Relaxed structures: MgGeP2

In MgGeP2, one Mg atom in 8 was replaced by As, Pd or Pt. All runs used one cell of 32 atoms, in which the atoms and the lattice relaxed.

As substituting for Mg in MgGeP2 (I-42d), 1 in 8, relaxed in r2SCAN (VASP):
{"group": "I-4", "cell": {"a": 8.264, "c": 20.621}, "sites": [["As", "2d", 0, 0.5, 0.75], ["Ge", "4e", 0, 0, 0.2494], ["Ge", "4f", 0, 0.5, 0.0023], ["Ge", "8g", 0.2466, 0.7486, 0.8744], ["Mg", "2a", 0, 0, 0], ["Mg", "2b", 0, 0, 0.5], ["Mg", "2c", 0, 0.5, 0.25], ["Mg", "8g", 0.2471, 0.2504, 0.874], ["P", "8g", 0.0149, 0.2355, 0.6902], ["P", "8g", 0.0152, 0.7331, 0.9386], ["P", "8g", 0.0157, 0.7374, 0.4354], ["P", "8g", 0.0167, 0.2338, 0.1873]]}

As substituting for Mg in MgGeP2 (I-42d), 1 in 8, relaxed in PBEsol (VASP):
{"group": "I-4", "cell": {"a": 8.291, "c": 20.344}, "sites": [["As", "2d", 0, 0.5, 0.75], ["Ge", "4e", 0, 0, 0.2497], ["Ge", "4f", 0, 0.5, 0.0032], ["Ge", "8g", 0.2455, 0.748, 0.8743], ["Mg", "2a", 0, 0, 0], ["Mg", "2b", 0, 0, 0.5], ["Mg", "2c", 0, 0.5, 0.25], ["Mg", "8g", 0.2461, 0.2503, 0.8738], ["P", "8g", 0.0148, 0.2376, 0.6906], ["P", "8g", 0.0151, 0.7327, 0.9392], ["P", "8g", 0.0157, 0.738, 0.4347], ["P", "8g", 0.017, 0.2335, 0.1873]]}

As substituting for Mg in MgGeP2 (I-42d), 1 in 8, relaxed in r2SCAN-L (VASP):
{"group": "I-4", "cell": {"a": 8.238, "c": 20.782}, "sites": [["As", "2d", 0, 0.5, 0.75], ["Ge", "4e", 0, 0, 0.2494], ["Ge", "4f", 0, 0.5, 0.0017], ["Ge", "8g", 0.2473, 0.7492, 0.8746], ["Mg", "2a", 0, 0, 0], ["Mg", "2b", 0, 0, 0.5], ["Mg", "2c", 0, 0.5, 0.25], ["Mg", "8g", 0.2478, 0.2497, 0.8746], ["P", "8g", 0.0133, 0.235, 0.6894], ["P", "8g", 0.0141, 0.7347, 0.9384], ["P", "8g", 0.0146, 0.7383, 0.4359], ["P", "8g", 0.0151, 0.2353, 0.1874]]}

Pd substituting for Mg in MgGeP2 (I-42d), 1 in 8, relaxed in r2SCAN (VASP):
{"group": "I-4", "cell": {"a": 8.19, "c": 20.612}, "sites": [["Ge", "4e", 0, 0, 0.2482], ["Ge", "4f", 0, 0.5, 0.0034], ["Ge", "8g", 0.2444, 0.2525, 0.6277], ["Mg", "2a", 0, 0, 0], ["Mg", "2b", 0, 0, 0.5], ["Mg", "2c", 0, 0.5, 0.25], ["Mg", "8g", 0.2432, 0.2549, 0.8724], ["P", "8g", 0.0137, 0.7395, 0.434], ["P", "8g", 0.0138, 0.2445, 0.6961], ["P", "8g", 0.0155, 0.2348, 0.1864], ["P", "8g", 0.017, 0.7325, 0.9387], ["Pd", "2d", 0, 0.5, 0.75]]}

Pd substituting for Mg in MgGeP2 (I-42d), 1 in 8, relaxed in PBEsol (VASP):
{"group": "I-4", "cell": {"a": 8.2, "c": 20.438}, "sites": [["Ge", "4e", 0, 0, 0.2485], ["Ge", "4f", 0, 0.5, 0.004], ["Ge", "8g", 0.2436, 0.2528, 0.6279], ["Mg", "2a", 0, 0, 0], ["Mg", "2b", 0, 0, 0.5], ["Mg", "2c", 0, 0.5, 0.25], ["Mg", "8g", 0.2419, 0.2554, 0.8723], ["P", "8g", 0.0133, 0.7398, 0.4335], ["P", "8g", 0.0136, 0.2465, 0.6965], ["P", "8g", 0.0155, 0.2347, 0.1863], ["P", "8g", 0.0176, 0.7324, 0.9391], ["Pd", "2d", 0, 0.5, 0.75]]}

Pd substituting for Mg in MgGeP2 (I-42d), 1 in 8, relaxed in r2SCAN-L (VASP):
{"group": "I-4", "cell": {"a": 8.179, "c": 20.701}, "sites": [["Ge", "4e", 0, 0, 0.2482], ["Ge", "4f", 0, 0.5, 0.0033], ["Ge", "8g", 0.2447, 0.2523, 0.6276], ["Mg", "2a", 0, 0, 0], ["Mg", "2b", 0, 0, 0.5], ["Mg", "2c", 0, 0.5, 0.25], ["Mg", "8g", 0.2434, 0.2544, 0.8722], ["P", "8g", 0.0123, 0.7404, 0.4342], ["P", "8g", 0.0127, 0.2441, 0.6956], ["P", "8g", 0.0146, 0.236, 0.1866], ["P", "8g", 0.0155, 0.7337, 0.9385], ["Pd", "2d", 0, 0.5, 0.75]]}

Pt substituting for Mg in MgGeP2 (I-42d), 1 in 8, relaxed in r2SCAN (VASP):
{"group": "I-4", "cell": {"a": 8.181, "c": 20.635}, "sites": [["Ge", "4e", 0, 0, 0.248], ["Ge", "4f", 0, 0.5, 0.0036], ["Ge", "8g", 0.244, 0.2529, 0.6278], ["Mg", "2a", 0, 0, 0], ["Mg", "2b", 0, 0, 0.5], ["Mg", "2c", 0, 0.5, 0.25], ["Mg", "8g", 0.2429, 0.2546, 0.8725], ["P", "8g", 0.0128, 0.2465, 0.6967], ["P", "8g", 0.0138, 0.7399, 0.4338], ["P", "8g", 0.0157, 0.2349, 0.1864], ["P", "8g", 0.017, 0.7324, 0.9388], ["Pt", "2d", 0, 0.5, 0.75]]}

Pt substituting for Mg in MgGeP2 (I-42d), 1 in 8, relaxed in PBEsol (VASP):
{"group": "I-4", "cell": {"a": 8.193, "c": 20.473}, "sites": [["Ge", "4e", 0, 0, 0.2483], ["Ge", "4f", 0, 0.5, 0.0042], ["Ge", "8g", 0.2432, 0.2532, 0.6279], ["Mg", "2a", 0, 0, 0], ["Mg", "2b", 0, 0, 0.5], ["Mg", "2c", 0, 0.5, 0.25], ["Mg", "8g", 0.2417, 0.2548, 0.8725], ["P", "8g", 0.0125, 0.2479, 0.6969], ["P", "8g", 0.0134, 0.7402, 0.4334], ["P", "8g", 0.0158, 0.2348, 0.1863], ["P", "8g", 0.0176, 0.7324, 0.9393], ["Pt", "2d", 0, 0.5, 0.75]]}

Pt substituting for Mg in MgGeP2 (I-42d), 1 in 8, relaxed in r2SCAN-L (VASP):
{"group": "I-4", "cell": {"a": 8.174, "c": 20.71}, "sites": [["Ge", "4e", 0, 0, 0.2477], ["Ge", "4f", 0, 0.5, 0.0034], ["Ge", "8g", 0.2442, 0.2525, 0.6277], ["Mg", "2a", 0, 0, 0], ["Mg", "2b", 0, 0, 0.5], ["Mg", "2c", 0, 0.5, 0.25], ["Mg", "8g", 0.2432, 0.2543, 0.8723], ["P", "8g", 0.0117, 0.2456, 0.6963], ["P", "8g", 0.0124, 0.7409, 0.434], ["P", "8g", 0.0147, 0.2363, 0.1864], ["P", "8g", 0.0156, 0.7336, 0.9386], ["Pt", "2d", 0, 0.5, 0.75]]}
